Computed properties of Mn2NiGaAl4 (Pmmm)

This crystal was modelled from Mn2NiZnAl4 (Pmmm; itself made from Al2MnCu by substitution) by replacing Zn by Ga.

Method
PBE: plane-wave DFT (VASP), gave the structure
PET-OMat-S: machine-learned potential, relaxed for itself
r2SCAN: meta-GGA DFT (VASP), at the PBE geometry

Computing times, on virtual CPUs of a shared server
Method | k-points | One run
PBE (VASP) | 13×7×6 | 3.2 min on 4 CPUs
r2SCAN (VASP) | 13×7×6 | 5.1 min on 8 CPUs
PET-OMat-S | n/a | under 1 s on 1 CPU
One run is the wall time to compute the 8-atom cell from scratch, at fixed geometry with those k-points, plus any analysis of its bands, orbitals and charges, which differs between methods.

The density of states is a broadened average over interpolated bands, and can be 20% or more from the value at the Fermi level itself. The formation energy's elemental references include antiferromagnetic fcc Mn. Bulk Mn2NiGaAl4 was computed with parallel spins. At its relaxed geometry under PBE, one antiparallel start ends about 120 meV per magnetic atom higher, and no other order was tried.

Structure
The crystal is orthorhombic, Pmmm (No. 47), with a = 2.803 Å, b = 5.542 Å, c = 7.057 Å. Its sites are Al 4u (0, 0.261, 0.258); Mn 1h (1/2, 1/2, 1/2), 1d (1/2, 0, 1/2); Ni 1f (1/2, 1/2, 0); Ga 1b (1/2, 0, 0).

Properties
Property | PBE | PET-OMat-S | r2SCAN
Formation energy (eV/atom) | −0.244 | −0.260 | n/a
Spin moment per atom (μB) | 0.60 | n/a | 0.71
Volume per atom (Å³) | 13.70 | 13.68 | n/a
Bulk modulus (GPa) | n/a | 116 | n/a
Density of states at E_F (states/eV per atom) | 0.47 | n/a | 0.36

It has no band gap in PBE, and the states at the Fermi level are mainly Mn d.

Stability
At 0 K, PET-OMat-S finds no imaginary vibration in a supercell of 64 atoms.